Crystal record: K4Ba4Hg4Bi3Sb (P-43m)

This crystal was built from RbBaHgBi (F-43m) by replacing Rb by K, then replacing 25% of the Bi by Sb in an ordered pattern.

How was it computed?
The geometry is from HSE06 (our DFT code, 420 eV cutoff) under symmetry constraints. Single-point runs followed with MN15-L (VASP). Values from r2SCAN (our DFT code) and the machine-learned potential SevenNet-l3i5 follow a separate relaxation.

Computing times, on virtual CPUs of a shared AMD EPYC server
Method | k-points | One run
HSE06 (our DFT code) | 3×3×3 | 1.8 min on 4 CPUs
r2SCAN (our DFT code) | 3×3×3 | 47 s on 2 CPUs
MN15-L (VASP) | 3×3×3 | not given
r2SCAN+D3(BJ) (GPAW) | 3×3×3 | not given
DD-r2SCANH (our DFT code) | 2×2×2 | 71 s on 2 CPUs
SevenNet-l3i5 | n/a | under 1 s on 1 CPU
One run is the wall time to compute the 16-atom cell from scratch, at fixed geometry with those k-points, plus any analysis of its bands, orbitals and charges, which differs between methods. One run of DD-r2SCANH (our DFT code) leaves out the run for its permittivity.

Spin-orbit coupling is left out of the properties listed below, though the crystal holds Bi, Hg and Sb. MN15-L is a nonseparable meta-GGA of the Minnesota family, fitted mostly to molecules. MN15-L typically makes a semiconductor's gap 0.5 eV too narrow. A review of the runs doubts the band gap from HSE06 (our DFT code), r2SCAN (our DFT code), r2SCAN+D3(BJ) (GPAW) and DD-r2SCANH (our DFT code), as the k-points may have missed a band edge, or a crossing of bands.

What does the calculation predict?
Band gap (eV): HSE06 gives 1.15, r2SCAN gives 1.02, MN15-L gives 0.71
Formation energy (eV/atom): HSE06 gives −0.717, r2SCAN gives −0.780, SevenNet-l3i5 gives −0.618
Volume per atom (Å³): HSE06 gives 37.29, r2SCAN gives 36.86, SevenNet-l3i5 gives 38.93
Bulk modulus (GPa): SevenNet-l3i5 gives 20
Harmonic-mean hole mass (m_e): HSE06 gives 0.30, r2SCAN gives 0.32
Shear modulus (GPa): SevenNet-l3i5 gives 6
Debye temperature from elasticity (K): SevenNet-l3i5 gives 98

In HSE06 the gap is indirect. PBEsol in our DFT code disagrees on the Debye temperature from elasticity, giving 151 K.

What is known of its stability?
At 0 K, PBEsol in our DFT code finds a vibration that is very soft or unstable.

Where are the atoms?
Cubic, P-43m (No. 215), with a = 8.418 Å
K 4e (0.251, 0.251, 0.749)
Ba 4e (0.252, 0.252, 0.252)
Hg 1a (0, 0, 0), 3c (0, 1/2, 1/2)
Sb 1b (1/2, 1/2, 1/2)
Bi 3d (0, 0, 1/2)